CoCuSn3 (P63mc)

This crystal was derived from Cu2Sn3 (P63/mmc) by replacing 50% of the Cu by Co in an ordered pattern.

The geometry is from r2SCAN (VASP, 500 eV cutoff) under symmetry constraints. Values from PBEsol (VASP) and the machine-learned potential MACE-MPA-0 follow a separate relaxation.

Computing times, on virtual CPUs of a shared Intel Xeon server
Method | k-points | One run
r2SCAN (VASP) | 9×9×3 | not given
r2SCAN (GPAW) | 9×9×3 | 2.7 min on 8 CPUs
PBEsol (VASP) | 9×9×3 | not given
MS-PBEl (VASP) | 9×9×3 | not given
MACE-MPA-0 | n/a | under 1 s on 1 CPU
One run is the wall time to compute the 10-atom cell from scratch, at fixed geometry with those k-points, plus any analysis of its bands, orbitals and charges, which differs between methods.

The properties listed below are for a state with no moment on Co. The density of states is a broadened average over interpolated bands, and can be 20% or more from the value at the Fermi level itself.

The crystal is hexagonal (P63mc). Its primitive cell in JSON:
{"lattice_angstrom": [[4.1983, 0.0, 0.0], [-2.0992, 3.6358, 0.0], [0.0, 0.0, 12.6577]], "species": ["Co", "Co", "Cu", "Cu", "Sn", "Sn", "Sn", "Sn", "Sn", "Sn"], "fractional": [[0.3333, 0.6667, 0.148], [0.6667, 0.3333, 0.648], [0.6667, 0.3333, 0.8471], [0.3333, 0.6667, 0.3471], [0.0, 0.0, 0.2384], [0.0, 0.0, 0.7384], [0.3333, 0.6667, 0.5793], [0.6667, 0.3333, 0.4372], [0.6667, 0.3333, 0.0793], [0.3333, 0.6667, 0.9372]]}

At 0 K, MACE-MPA-0 finds no imaginary vibration in a supercell of 40 atoms. In r2SCAN it is unstable against its elements.

Method | Formation energy (eV/atom) | Volume per atom (Å³) | Bulk modulus (GPa) | Density of states within 0.4 eV of E_F (states/eV per atom)
r2SCAN | 0.054 | 19.32 | n/a | 0.40
PBEsol | −0.085 | 18.98 | n/a | 0.44
MACE-MPA-0 | −0.025 | 19.86 | 79 | n/a

It has no band gap in r2SCAN, and the states at the Fermi level are mainly Co d and Sn p.